Relaxed structures: MoW2S6

One point defect at a time was put into a sheet of MoW2S6: Mo vacancy; S-on-Mo antisite. The perfect cell has 36 atoms. Its lattice was held, and the atoms relaxed.

A sheet of MoW2S6, relaxed in r2SCAN (VASP):
36
Lattice="11.0303 0 0 -5.5151 9.5525 0 0 0 16.1374" pbc="T T F"
S 3.679 0.004 6.512
S 9.194 0.004 6.512
S 0.922 1.588 6.512
S 6.437 1.588 6.512
S 3.672 3.184 6.512
S 9.187 3.184 6.512
S 0.922 4.78 6.512
S 6.437 4.78 6.512
S -1.836 6.364 6.512
S 3.679 6.364 6.512
S 0.914 7.96 6.512
S 6.43 7.96 6.512
W 0 0 8.068
W 5.515 0 8.068
W 2.758 1.592 8.068
W 8.273 1.592 8.068
Mo 0 3.184 8.068
Mo 5.515 3.184 8.068
W -2.758 4.776 8.068
W 2.758 4.776 8.068
W 0 6.368 8.068
W 5.515 6.368 8.068
Mo -2.758 7.96 8.068
Mo 2.758 7.96 8.068
S 3.679 0.004 9.625
S 9.194 0.004 9.625
S 0.922 1.588 9.625
S 6.437 1.588 9.625
S 3.672 3.184 9.625
S 9.187 3.184 9.625
S 0.922 4.78 9.625
S 6.437 4.78 9.625
S -1.836 6.364 9.625
S 3.679 6.364 9.625
S 0.914 7.96 9.625
S 6.43 7.96 9.625

A sheet of MoW2S6, relaxed in PBE (CP2K):
36
Lattice="11.0309 0 0 -5.5154 9.553 0 0 0 16.1374" pbc="T T F"
S 3.681 0.007 6.501
S 9.197 0.007 6.501
S 0.924 1.585 6.501
S 6.439 1.585 6.501
S 3.668 3.184 6.501
S 9.184 3.184 6.501
S 0.924 4.784 6.501
S 6.439 4.784 6.501
S -1.834 6.361 6.501
S 3.681 6.361 6.501
S 0.911 7.961 6.501
S 6.426 7.961 6.501
W 0 0 8.068
W 5.515 0 8.068
W 2.758 1.592 8.068
W 8.273 1.592 8.068
Mo 0 3.184 8.068
Mo 5.515 3.184 8.068
W -2.758 4.777 8.068
W 2.758 4.777 8.068
W 0 6.369 8.068
W 5.515 6.369 8.068
Mo -2.758 7.961 8.068
Mo 2.758 7.961 8.068
S 3.681 0.007 9.636
S 9.197 0.007 9.636
S 0.924 1.585 9.636
S 6.439 1.585 9.636
S 3.668 3.184 9.636
S 9.184 3.184 9.636
S 0.924 4.784 9.636
S 6.439 4.784 9.636
S -1.834 6.361 9.636
S 3.681 6.361 9.636
S 0.911 7.961 9.636
S 6.426 7.961 9.636

A neutral Mo vacancy in a sheet of MoW2S6, 36-atom cell, relaxed in r2SCAN (VASP):
35
Lattice="11.0303 0 0 -5.5151 9.5525 0 0 0 16.1374" pbc="T T F"
S 9.232 0.069 6.53
S 0.966 1.511 6.503
S 6.387 1.598 6.51
S 3.598 3.184 6.53
S 9.099 3.184 6.503
S 6.387 4.77 6.51
S 0.966 4.857 6.503
S -1.799 6.3 6.53
S 3.695 6.412 6.51
S -4.567 7.922 6.51
S 0.948 7.998 6.51
S -1.82 9.508 6.51
W 5.515 0 8.068
W 2.733 1.523 8.068
W 8.225 1.648 8.068
Mo 5.46 3.184 8.068
W 8.225 4.72 8.068
W 2.733 4.846 8.068
W 0.072 6.382 8.068
W 5.515 6.368 8.068
Mo -2.73 7.912 8.068
Mo 2.785 8.009 8.068
W -5.443 9.539 8.068
S 9.232 0.069 9.606
S 0.966 1.511 9.634
S 6.387 1.598 9.627
S 3.598 3.184 9.606
S 9.099 3.184 9.634
S 6.387 4.77 9.627
S 0.966 4.857 9.634
S -1.799 6.3 9.606
S 3.695 6.412 9.627
S -4.567 7.922 9.627
S 0.948 7.998 9.627
S -1.82 9.508 9.627

A neutral Mo vacancy in a sheet of MoW2S6, 36-atom cell, relaxed in PBEsol (GPAW):
35
Lattice="10.8937 0 0 -5.4469 9.4342 0 0 0 16.1374" pbc="T T F"
S 9.102 0.042 6.515
S 0.93 1.534 6.503
S 6.327 1.577 6.504
S 3.583 3.145 6.515
S 9.034 3.145 6.503
S 6.327 4.713 6.504
S 0.93 4.755 6.503
S -1.792 6.248 6.515
S 3.642 6.316 6.504
S -4.521 7.84 6.504
S 0.925 7.884 6.504
S -1.805 9.408 6.504
W 0.045 0.005 8.068
W 5.447 0 8.068
W 2.696 1.536 8.068
W 8.152 1.614 8.068
Mo 5.412 3.145 8.068
W 8.152 4.675 8.068
W 2.696 4.754 8.068
W 0.045 6.284 8.068
W 5.447 6.289 8.068
Mo -2.706 7.832 8.068
Mo 2.741 7.892 8.068
S 9.102 0.042 9.622
S 0.93 1.534 9.634
S 6.327 1.577 9.632
S 3.583 3.145 9.622
S 9.034 3.145 9.634
S 6.327 4.713 9.632
S 0.93 4.755 9.634
S -1.792 6.248 9.622
S 3.642 6.316 9.632
S -4.521 7.84 9.632
S 0.925 7.884 9.632
S -1.805 9.408 9.632

A neutral Mo vacancy in a sheet of MoW2S6, 36-atom cell, relaxed in PBE (CP2K):
35
Lattice="11.0309 0 0 -5.5154 9.553 0 0 0 16.1374" pbc="T T F"
S 9.226 0.058 6.516
S 0.959 1.524 6.496
S 6.401 1.592 6.501
S 3.611 3.184 6.516
S 9.114 3.184 6.496
S 0.959 4.845 6.496
S 6.401 4.777 6.501
S -1.805 6.311 6.516
S 3.694 6.398 6.501
S -4.58 7.931 6.501
S 0.936 7.991 6.501
S -1.821 9.524 6.501
W 5.515 0 8.068
W 2.729 1.54 8.068
W 8.242 1.643 8.068
Mo 5.47 3.184 8.068
W 8.242 4.726 8.068
W 2.729 4.829 8.068
W 0.059 6.37 8.068
W 5.515 6.369 8.068
Mo -2.735 7.921 8.068
Mo 2.78 8 8.068
W -5.456 9.552 8.068
S 9.226 0.058 9.621
S 0.959 1.524 9.641
S 6.401 1.592 9.636
S 3.611 3.184 9.621
S 9.114 3.184 9.641
S 0.959 4.845 9.641
S 6.401 4.777 9.636
S -1.805 6.311 9.621
S 3.694 6.398 9.636
S -4.58 7.931 9.636
S 0.936 7.991 9.636
S -1.821 9.524 9.636

A neutral S-on-Mo antisite in a sheet of MoW2S6, 36-atom cell, relaxed in r2SCAN (VASP):
36
Lattice="11.0303 0 0 -5.5151 9.5525 0 0 0 16.1374" pbc="T T F"
S 9.172 0.039 6.532
S 0.91 1.491 6.525
S 6.368 1.598 6.513
S 3.635 3.187 6.51
S 9.07 3.187 6.544
S 6.368 4.777 6.513
S 0.91 4.884 6.525
S -1.859 6.336 6.532
S 3.664 6.398 6.509
S 6.423 7.919 6.512
S 0.908 8.008 6.512
S -1.851 9.529 6.509
W 5.48 0.014 8.077
W 2.766 1.537 8.077
W 8.195 1.625 8.077
S 0.756 3.187 8.077
Mo 5.463 3.187 8.077
W 8.195 4.75 8.077
W 2.766 4.838 8.077
W -0.019 6.444 8.077
W 5.48 6.361 8.077
Mo -2.771 7.938 8.077
Mo 2.744 7.989 8.077
W 5.497 9.484 8.077
S 9.172 0.039 9.622
S 0.91 1.491 9.629
S 6.368 1.598 9.642
S 3.635 3.187 9.644
S 9.07 3.187 9.61
S 6.368 4.777 9.642
S 0.91 4.884 9.629
S -1.859 6.336 9.622
S 3.664 6.398 9.646
S 6.423 7.919 9.642
S 0.908 8.008 9.642
S -1.851 9.529 9.646

A neutral S-on-Mo antisite in a sheet of MoW2S6, 36-atom cell, relaxed in PBEsol (GPAW):
36
Lattice="10.8937 0 0 -5.4469 9.4342 0 0 0 16.1374" pbc="T T F"
S 9.051 0.026 6.52
S 0.894 1.482 6.517
S 6.295 1.581 6.504
S 3.594 3.148 6.503
S 8.993 3.148 6.55
S 6.295 4.715 6.504
S 0.894 4.814 6.517
S -1.842 6.269 6.52
S 3.615 6.318 6.5
S 6.343 7.826 6.503
S 0.897 7.904 6.503
S -1.831 9.412 6.5
W 5.414 0.013 8.077
W 2.733 1.525 8.077
W 8.103 1.598 8.077
S 0.71 3.148 8.077
Mo 5.4 3.148 8.077
W 8.103 4.698 8.077
W 2.733 4.771 8.077
W 5.414 6.283 8.077
W -0.029 6.362 8.077
Mo -2.742 7.847 8.077
Mo 2.705 7.883 8.077
W 5.417 9.368 8.077
S 9.051 0.026 9.635
S 0.894 1.482 9.637
S 8.993 3.148 9.605
S 0.894 4.814 9.637
S -1.842 6.269 9.635
S 6.295 1.581 9.651
S 3.594 3.148 9.652
S 6.295 4.715 9.651
S 3.615 6.318 9.654
S 6.343 7.826 9.652
S 0.897 7.904 9.652
S -1.831 9.412 9.654

A neutral S-on-Mo antisite in a sheet of MoW2S6, 36-atom cell, relaxed in PBE (CP2K):
36
Lattice="11.0309 0 0 -5.5154 9.553 0 0 0 16.1374" pbc="T T F"
S 9.172 0.038 6.52
S 0.915 1.486 6.512
S 6.373 1.594 6.502
S 3.631 3.188 6.5
S 9.074 3.188 6.535
S 6.373 4.781 6.502
S 0.915 4.889 6.512
S -1.859 6.337 6.52
S 3.665 6.393 6.498
S 6.417 7.921 6.502
S 0.902 8.007 6.502
S -1.85 9.535 6.498
W 5.481 0.014 8.077
W 2.766 1.539 8.077
W 8.2 1.626 8.077
S 0.748 3.188 8.077
Mo 5.463 3.188 8.077
W 8.2 4.75 8.077
W 2.766 4.836 8.077
W -0.023 6.444 8.077
W 5.481 6.362 8.077
Mo -2.774 7.941 8.077
Mo 2.741 7.987 8.077
W 5.492 9.485 8.077
S 9.172 0.038 9.635
S 0.915 1.486 9.642
S 9.074 3.188 9.619
S 0.915 4.889 9.642
S -1.859 6.337 9.635
S 6.373 1.594 9.652
S 3.631 3.188 9.655
S 6.373 4.781 9.652
S 3.665 6.393 9.657
S 6.417 7.921 9.653
S 0.902 8.007 9.653
S -1.85 9.535 9.657
